Crystal record: CrCoB8 (C2/m)

This crystal was built from CrFeB8 (C2/m; itself made from MnB4 by substitution) by replacing Fe by Co.

PBE: plane-wave DFT (Quantum ESPRESSO), gave the structure
PET-OMat-S: machine-learned potential, relaxed for itself

Computing times, on virtual CPUs of a shared server
Method | k-points | One run
PBE (Quantum ESPRESSO) | 12×12×5 | 1.7 min on 8 CPUs
r2SCAN+rVV10 (VASP) | 12×12×5 | not given
PET-OMat-S | n/a | under 1 s on 1 CPU
One run is the wall time to compute the 10-atom cell from scratch, at fixed geometry with those k-points, plus any analysis of its bands, orbitals and charges, which differs between methods.

A machine-learned potential finds that this structure, once disturbed, distorts and gains at least 34 meV per atom. The density of states is a broadened average over interpolated bands, and can be 20% or more from the value at the Fermi level itself. The properties listed below are for a state with no moment on Co or Cr.

Method | Formation energy (eV/atom) | Volume per atom (Å³) | Bulk modulus (GPa) | Density of states at E_F (states/eV per atom)
PBE | −0.130 | 7.44 | n/a | 0.33
PET-OMat-S | −0.142 | 7.42 | 264 | n/a

It has no band gap in PBE, and the states at the Fermi level are mainly B p, Co d and Cr d.

At 0 K, PET-OMat-S finds it unstable, with imaginary vibration in a supercell of 40 atoms (down to 246i cm⁻¹).

{"space_group": "C2/m (No. 12)", "abc_angstrom": [7.113, 2.971, 7.106], "angles": [90, 98.04, 90], "sites": [["B", "4i", 0.0654, 0, 0.2268], ["B", "4i", 0.2733, 0, 0.4346], ["B", "4i", 0.4313, 0, 0.2717], ["B", "4i", 0.228, 0, 0.0698], ["Cr", "2b", 0, 0.5, 0], ["Co", "2c", 0, 0, 0.5]]}